Ru5CoSi2Ge (Amm2)

This crystal was derived from Pd5CoSi2Ge (Amm2; itself made from Pd2Si by substitution) by replacing Pd by Ru.

The geometry is from PBEsol (VASP, 500 eV cutoff) under symmetry constraints. Values from the machine-learned potential PET-OMat-S follow a separate relaxation.

Computing times, on virtual CPUs of a shared server
Method | k-points | One run
PBEsol (VASP) | 9×6×6 | 3.2 min on 6 CPUs
PET-OMat-S | n/a | under 1 s on 1 CPU
One run is the wall time to compute the 9-atom cell from scratch, at fixed geometry with those k-points, plus any analysis of its bands, orbitals and charges, which differs between methods.

The density of states is a broadened average over interpolated bands, and can be 20% or more from the value at the Fermi level itself. The spins were started parallel, and another order may lie lower.

The crystal is orthorhombic (Amm2). Its primitive cell in extended XYZ format, in Å:
9
Lattice="3.8184 0 0 0 -2.927 5.2482 0 -2.927 -5.2482" pbc="T T T"
Si 0 -2.987 1.694
Si 0 -2.987 -1.694
Co 0 -4.375 0
Ge 1.909 -5.798 0
Ru 0 -3.667 3.895
Ru 0 -3.667 -3.895
Ru 1.909 -4.581 2.159
Ru 1.909 -2.481 0
Ru 1.909 -4.581 -2.159

Property | PBEsol | PET-OMat-S
Formation energy (eV/atom) | −0.240 | −0.199
Spin moment per atom (μB) | 0.18 | n/a
Volume per atom (Å³) | 13.03 | 13.44
Bulk modulus (GPa) | n/a | 231
Density of states at E_F (states/eV per atom) | 0.88 | n/a

It has no band gap in PBEsol, and the states at the Fermi level are mainly Ru d and Co d.

At 0 K, PET-OMat-S finds no imaginary vibration in a supercell of 72 atoms.